Computed properties of CaAg2Pt3 (Cmmm)

This crystal was built from SrCu5 (P6/mmm) by replacing Cu by Ag, then replacing Sr by Ca, then replacing 60% of the Ag by Pt in an ordered pattern.

The geometry is from PBEsol (Quantum ESPRESSO, 50 Ry cutoff) under symmetry constraints. Single-point runs followed with r2SCAN+rVV10 (VASP). Values from the machine-learned potential PET-OMat-S and PBE (VASP) follow a separate relaxation.

Computing times, on virtual CPUs of a shared server
Method | k-points | One run
PBEsol (Quantum ESPRESSO) | 8×8×9 | 2 min on 8 CPUs
PBE (VASP) | 8×8×9 | not given
r2SCAN+rVV10 (VASP) | 8×8×9 | not given
PET-OMat-S | n/a | under 1 s on 1 CPU
One run is the wall time to compute the 6-atom cell from scratch, at fixed geometry with those k-points, plus any analysis of its bands, orbitals and charges, which differs between methods.

A machine-learned potential finds that this structure, once disturbed, distorts and gains at least 30 meV per atom. The density of states is a broadened average over interpolated bands, and can be 20% or more from the value at the Fermi level itself.

The crystal is orthorhombic (Cmmm). Its primitive cell in extended XYZ format, in Å:
6
Lattice="5.3764 -0.0028 0 -2.6907 4.6604 0 0 0 4.4881" pbc="T T T"
Pt -1.345 2.33 2.244
Pt -0.141 3.026 0
Pt 2.827 1.632 0
Ag 2.688 -0.001 2.244
Ag 1.343 2.329 2.244
Ca 0 0 0

Property | PBEsol | PET-OMat-S | r2SCAN+rVV10 | PBE
Formation energy (eV/atom) | −0.307 | −0.363 | n/a | −0.348
Volume per atom (Å³) | 18.74 | 19.70 | n/a | 19.70
Bulk modulus (GPa) | n/a | 104 | n/a | n/a
Density of states within 0.4 eV of E_F (states/eV per atom) | 0.50 | n/a | 0.45 | 0.52

It has no band gap in PBEsol, and the states at the Fermi level are mainly Pt d.

At 0 K, PET-OMat-S finds it unstable, with imaginary vibration in a supercell of 48 atoms (down to 48i cm⁻¹).